Crystal record: Pb3S2Te (C2/c)

The starting structure is a calculated one from the Alexandria database (agm003432999).

Method
r2SCAN: meta-GGA DFT (our DFT code), gave the structure
HSE06: hybrid DFT (our DFT code), at the r2SCAN geometry
PBEsol: plane-wave DFT (our DFT code), relaxed for itself

Computing times, on virtual CPUs of a shared AMD EPYC server
Method | k-points | One run
r2SCAN (our DFT code) | 4×4×4 | 75 s on 1 CPU
r2SCAN (GPAW) | 4×4×4 | not given
PBEsol (our DFT code) | 4×4×4 | 47 s on 1 CPU
r2SCAN-L (VASP) | 4×4×4 | not given
LAK (VASP) | 4×4×4 | not given
HISS (our DFT code) | 2×2×2 | 58 s on 1 CPU
HSE06 (our DFT code) | 2×2×2 | 42 s on 1 CPU
One run is the wall time to compute the 12-atom cell from scratch, at fixed geometry with those k-points, plus any analysis of its bands, orbitals and charges, which differs between methods.

Spin-orbit coupling is left out of the properties listed below, though the crystal holds Pb and Te. The formation energy's elemental references include the S8 molecule.

Structure
data_Pb3S2Te
_symmetry_space_group_name_H-M 'C2/c'
_symmetry_Int_Tables_number 15
_cell_length_a 7.498
_cell_length_b 13.24
_cell_length_c 7.554
_cell_angle_alpha 90
_cell_angle_beta 109.82
_cell_angle_gamma 90
loop_
_atom_site_label
_atom_site_fract_x
_atom_site_fract_y
_atom_site_fract_z
S1 0 0.7389 0.25
S2 0 0.0895 0.25
Te1 0 0.4245 0.25
Pb1 0.25 0.75 0
Pb2 0.2284 0.0932 0.0074

Stability
The polar vibrations of monochalcogenides of Ge, Sn or Pb are sensitive to the pseudopotential, the basis and, with a narrow gap or none, the k-mesh. Under one functional, two programs can differ on them by tens of cm⁻¹, and even on whether the cell is stable, so a difference between methods needn't come from the functional. At 0 K, PBEsol finds a vibration that is very soft or unstable.

Properties
Band gap (eV): r2SCAN gives 0.80, HSE06 gives 0.96, PBEsol gives 0.31
Formation energy (eV/atom): r2SCAN gives −0.592, PBEsol gives −0.462
Volume per atom (Å³): r2SCAN gives 29.40, PBEsol gives 28.21
Bulk modulus (GPa): PBEsol gives 51
Harmonic-mean hole mass (m_e): PBEsol gives 0.12
Shear modulus (GPa): PBEsol gives 28

In r2SCAN the gap is nearly direct; the valence edge is mainly Te p, S p and Pb s; the conduction edge is mainly Pb p.